Computed properties of FeNi6Ge (P4/mmm)

The starting structure is a calculated one from the Alexandria database (agm005752692).

How was it computed?
PBEsol: plane-wave DFT (VASP), gave the structure
MACE-MPA-0: machine-learned potential, relaxed for itself
v2-sregTM: meta-GGA DFT (VASP), at the PBEsol geometry

Computing times, on virtual CPUs of a shared Intel Xeon server
Method | k-points | One run
PBEsol (VASP) | 11×11×6 | not given
v2-sregTM (VASP) | 11×11×6 | not given
SCAN (VASP) | 11×11×6 | not given
MACE-MPA-0 | n/a | under 1 s on 1 CPU
PBEsol+DMFT (w2dynamics) | 14×14×8 | 11 min on 16 CPUs
One run is the wall time to compute the 8-atom cell from scratch, at fixed geometry with those k-points, plus any analysis of its bands, orbitals and charges, which differs between methods. DMFT's k-points and times are for primitive cells, which can have fewer atoms, and one run covers its bands and all the iterations of its loop.

The anisotropy is the energy with the spins across an axis, as a mean over such directions, less that with them along it. Here that axis is the crystal's main axis of symmetry. It is the spin-orbit part alone, with no dipolar or shape energy, for a perfectly ordered crystal at 0 K, from the magnetic force theorem on a finer k-mesh than the one listed (in the first method, 18×18×9). In tests on 17 metals, PBEsol gave the measured sign for 16, but came within a factor of two for only 10. v2-sregTM is a simplified and regularised form of Tao and Mo's meta-GGA. Bulk FeNi6Ge was computed with parallel spins. At its relaxed geometry under PBEsol, one antiparallel start ends within 15 meV per magnetic atom, so the true order is left open.

Where are the atoms?
{"space_group": "P4/mmm (No. 123)", "abc_angstrom": [3.514, 3.514, 6.999], "angles": [90, 90, 90], "sites": [["Fe", "1a", 0, 0, 0], ["Ni", "1c", 0.5, 0.5, 0], ["Ni", "1d", 0.5, 0.5, 0.5], ["Ni", "4i", 0, 0.5, 0.2457], ["Ge", "1b", 0, 0, 0.5]]}

What does the calculation predict?
Method | Formation energy (eV/atom) | Spin moment per atom (μB) | Volume per atom (Å³) | Magnetocrystalline anisotropy (positive for an easy axis), in meV/atom
PBEsol | −0.193 | 0.67 | 10.80 | 0.011
MACE-MPA-0 | −0.171 | n/a | 11.30 | n/a
v2-sregTM | n/a | 0.72 | n/a | n/a

It has no band gap in PBEsol, and the states at the Fermi level are mainly Ni d. Dynamical mean-field theory (PBEsol+DMFT in w2dynamics; U = 6.6 eV and J = 0.82 eV on Fe d; U = 8.5 eV and J = 0.93 eV on Ni d) describes the paramagnet at 600 K. Such results depend on U and J. The paramagnet is a bad metal, in which d electrons of Fe scatter too strongly to form quasiparticles, so it has no mass enhancement. It has unscreened d moments of up to 2.6 μB.

What is known of its stability?
At 0 K, PBEsol finds no imaginary vibration at the zone centre.